Relaxed structures: BaSrGa2F10

In BaSrGa2F10, every Ga atom was replaced by Al or Sc. Each began in the structure of BaSrGa2F10, and the atoms and the lattice relaxed within its symmetry.

BaSrAl2F10 (C2), relaxed in PBEsol (GPAW):
{"group": "C2", "cell": {"a": 9.227, "b": 6.743, "c": 7.677, "beta": 114.29}, "sites": [["Al", "4c", 0.0065, 0.0002, 0.2573], ["Ba", "2a", 0, 0.453, 0], ["F", "2a", 0, 0.0465, 0], ["F", "2b", 0, 0.9467, 0.5], ["F", "4c", 0.0045, 0.267, 0.708], ["F", "4c", 0.0191, 0.7319, 0.2386], ["F", "4c", 0.2028, 0.9864, 0.8544], ["F", "4c", 0.2169, 0.0191, 0.3557], ["Sr", "2b", 0, 0.5445, 0.5]]}

BaSrAl2F10 (C2), relaxed in r2SCAN (VASP):
{"group": "C2", "cell": {"a": 9.172, "b": 6.762, "c": 7.607, "beta": 113.7}, "sites": [["Al", "4c", 0.0062, 0.0002, 0.257], ["Ba", "2a", 0, 0.4535, 0], ["F", "2a", 0, 0.0455, 0], ["F", "2b", 0, 0.9474, 0.5], ["F", "4c", 0.0067, 0.2633, 0.7082], ["F", "4c", 0.021, 0.7357, 0.2376], ["F", "4c", 0.2018, 0.9837, 0.8518], ["F", "4c", 0.2152, 0.0214, 0.3537], ["Sr", "2b", 0, 0.5448, 0.5]]}

BaSrSc2F10 (C2), relaxed in PBEsol (GPAW):
{"group": "C2", "cell": {"a": 9.714, "b": 6.982, "c": 8.132, "beta": 114.98}, "sites": [["Ba", "2b", 0, 0.4548, 0.5], ["F", "2a", 0, 0.9337, 0], ["F", "2b", 0, 0.0584, 0.5], ["F", "4c", 0.001, 0.2854, 0.2074], ["F", "4c", 0.0152, 0.7112, 0.7392], ["F", "4c", 0.2148, 0.99, 0.3656], ["F", "4c", 0.2306, 0.0191, 0.8597], ["Sc", "4c", 0.0073, 0.9998, 0.7562], ["Sr", "2a", 0, 0.5421, 0]]}

BaSrSc2F10 (C2), relaxed in r2SCAN (VASP):
{"group": "C2", "cell": {"a": 9.746, "b": 7.014, "c": 8.163, "beta": 114.81}, "sites": [["Ba", "2b", 0, 0.4554, 0.5], ["F", "2a", 0, 0.9321, 0], ["F", "2b", 0, 0.0575, 0.5], ["F", "4c", 0.0017, 0.2854, 0.2074], ["F", "4c", 0.0152, 0.7113, 0.7384], ["F", "4c", 0.2156, 0.9896, 0.3649], ["F", "4c", 0.2306, 0.02, 0.8601], ["Sc", "4c", 0.0071, 0.9999, 0.756], ["Sr", "2a", 0, 0.5427, 0]]}

BaSrAl2F10 (C2), held on the lattice of BaSrGa2F10, relaxed in HSE06 (VASP):
{"group": "C2", "cell": {"a": 9.44, "b": 6.832, "c": 7.956, "beta": 114.65}, "sites": [["Al", "4c", 0.0053, 0, 0.2587], ["Ba", "2a", 0, 0.4605, 0], ["F", "2a", 0, 0.0418, 0], ["F", "2b", 0, 0.9585, 0.5], ["F", "4c", 0.0003, 0.2647, 0.7149], ["F", "4c", 0.0115, 0.7344, 0.2435], ["F", "4c", 0.1994, 0.9925, 0.8503], ["F", "4c", 0.2112, 0.0109, 0.3542], ["Sr", "2b", 0, 0.5343, 0.5]]}

BaSrAl2F10 (C2), held on the lattice of BaSrGa2F10, relaxed in PBEsol (GPAW):
{"group": "C2", "cell": {"a": 9.478, "b": 6.826, "c": 7.926, "beta": 114.69}, "sites": [["Al", "4c", 0.0057, 0.0001, 0.2583], ["Ba", "2a", 0, 0.4573, 0], ["F", "2a", 0, 0.045, 0], ["F", "2b", 0, 0.9535, 0.5], ["F", "4c", 0.0008, 0.2672, 0.7123], ["F", "4c", 0.0128, 0.7317, 0.2422], ["F", "4c", 0.2003, 0.9915, 0.8523], ["F", "4c", 0.2129, 0.0126, 0.3551], ["Sr", "2b", 0, 0.5379, 0.5]]}

BaSrAl2F10 (C2), held on the lattice of BaSrGa2F10, relaxed in r2SCAN (VASP):
{"group": "C2", "cell": {"a": 9.425, "b": 6.812, "c": 7.905, "beta": 114.51}, "sites": [["Al", "4c", 0.0056, 0.0001, 0.2586], ["Ba", "2a", 0, 0.4584, 0], ["F", "2a", 0, 0.0425, 0], ["F", "2b", 0, 0.9548, 0.5], ["F", "4c", 0.001, 0.2644, 0.7124], ["F", "4c", 0.0132, 0.7346, 0.242], ["F", "4c", 0.1993, 0.9913, 0.8505], ["F", "4c", 0.2119, 0.0128, 0.3543], ["Sr", "2b", 0, 0.5379, 0.5]]}
